Relaxed structures: Co2PtNi2

The outermost plane of Co on both faces of a (001) film of Co2PtNi2 was replaced by Mn, Fe or Pd. The film has 10 atoms in its cell. They relaxed, at the in-plane lattice that an earlier step gave it.

A (001) film of Co2PtNi2, about 8 Å thick ({110} on the underlying tetragonal axes), spin-polarized, relaxed in PBEsol (our DFT code):
10
Lattice="3.5761 0 0 -1.788 3.9723 0 0 0 20.3019" pbc="T T F"
Co 0 0.946 6.68
Ni 1.788 2.348 7.372
Pt 0 3.914 8.069
Ni 0 1.563 9.001
Co 1.788 3.133 9.807
Co 1.788 0.766 10.495
Ni 0 2.336 11.301
Pt 1.788 3.957 12.233
Ni 1.788 1.55 12.93
Co 0 2.953 13.622

A (001) film of Co2PtNi2, about 8 Å thick ({110} on the underlying tetragonal axes), spin-polarized, relaxed in r2SCAN (VASP):
10
Lattice="3.5761 0 0 -1.788 3.9723 0 0 0 20.3019" pbc="T T F"
Co 0 0.988 6.609
Ni 1.788 2.372 7.363
Pt 0 3.936 8.032
Ni 0 1.593 8.985
Co 1.788 3.139 9.801
Co 1.788 0.76 10.501
Ni 0 2.305 11.317
Pt 1.788 3.935 12.27
Ni 1.788 1.527 12.939
Co 0 2.91 13.693

A (001) film of Co2PtNi2, about 8 Å thick ({110} on the underlying tetragonal axes), with Mn for the outermost Co, spin-polarized, relaxed in PBEsol (our DFT code):
10
Lattice="3.5761 0 0 -1.788 3.9723 0 0 0 19.9415" pbc="T T F"
Mn 0 0.974 6.335
Ni 1.788 2.353 7.278
Pt 0 3.92 7.856
Ni 0 1.561 8.822
Co 1.788 3.146 9.64
Co 1.788 0.753 10.301
Ni 0 2.338 11.12
Pt 1.788 3.951 12.086
Ni 1.788 1.546 12.664
Mn 0 2.925 13.606

A (001) film of Co2PtNi2, about 8 Å thick ({110} on the underlying tetragonal axes), with Mn for the outermost Co, spin-polarized, relaxed in r2SCAN (VASP):
10
Lattice="3.5761 0 0 -1.788 3.9723 0 0 0 19.9415" pbc="T T F"
Mn 0 0.963 6.219
Ni 1.788 2.385 7.222
Pt 0 3.953 7.836
Ni 0 1.598 8.805
Co 1.788 3.151 9.618
Co 1.788 0.748 10.323
Ni 0 2.3 11.137
Pt 1.788 3.918 12.105
Ni 1.788 1.514 12.719
Mn 0 2.935 13.722

A (001) film of Co2PtNi2, about 8 Å thick ({110} on the underlying tetragonal axes), with Fe for the outermost Co, spin-polarized, relaxed in PBEsol (our DFT code):
10
Lattice="3.5761 0 0 -1.788 3.9723 0 0 0 19.9415" pbc="T T F"
Fe 0 0.985 6.462
Ni 1.788 2.339 7.221
Pt 0 3.916 7.856
Ni 0 1.563 8.81
Co 1.788 3.134 9.646
Co 1.788 0.764 10.295
Ni 0 2.336 11.131
Pt 1.788 3.955 12.085
Ni 1.788 1.559 12.721
Fe 0 2.914 13.479

A (001) film of Co2PtNi2, about 8 Å thick ({110} on the underlying tetragonal axes), with Fe for the outermost Co, spin-polarized, relaxed in r2SCAN (VASP):
10
Lattice="3.5761 0 0 -1.788 3.9723 0 0 0 19.9415" pbc="T T F"
Fe 0 1.052 6.397
Ni 1.788 2.387 7.173
Pt 0 3.964 7.827
Ni 0 1.609 8.783
Co 1.788 3.14 9.633
Co 1.788 0.758 10.308
Ni 0 2.29 11.159
Pt 1.788 3.907 12.114
Ni 1.788 1.512 12.769
Fe 0 2.846 13.544

A (001) film of Co2PtNi2, about 8 Å thick ({110} on the underlying tetragonal axes), with Pd for the outermost Co, spin-polarized, relaxed in PBEsol (our DFT code):
10
Lattice="3.5761 0 0 -1.788 3.9723 0 0 0 19.9415" pbc="T T F"
Pd 0 0.902 6.247
Ni 1.788 2.363 7.233
Pt 0 3.916 7.95
Ni 0 1.561 8.83
Co 1.788 3.133 9.595
Co 1.788 0.766 10.346
Ni 0 2.337 11.111
Pt 1.788 3.955 11.992
Ni 1.788 1.536 12.708
Pd 0 2.997 13.695

A (001) film of Co2PtNi2, about 8 Å thick ({110} on the underlying tetragonal axes), with Pd for the outermost Co, spin-polarized, relaxed in r2SCAN (VASP):
10
Lattice="3.5761 0 0 -1.788 3.9723 0 0 0 19.9415" pbc="T T F"
Pd 0 0.914 6.159
Ni 1.788 2.383 7.158
Pt 0 3.935 7.919
Ni 0 1.578 8.812
Co 1.788 3.144 9.585
Co 1.788 0.754 10.357
Ni 0 2.32 11.13
Pt 1.788 3.936 12.023
Ni 1.788 1.516 12.784
Pd 0 2.984 13.782
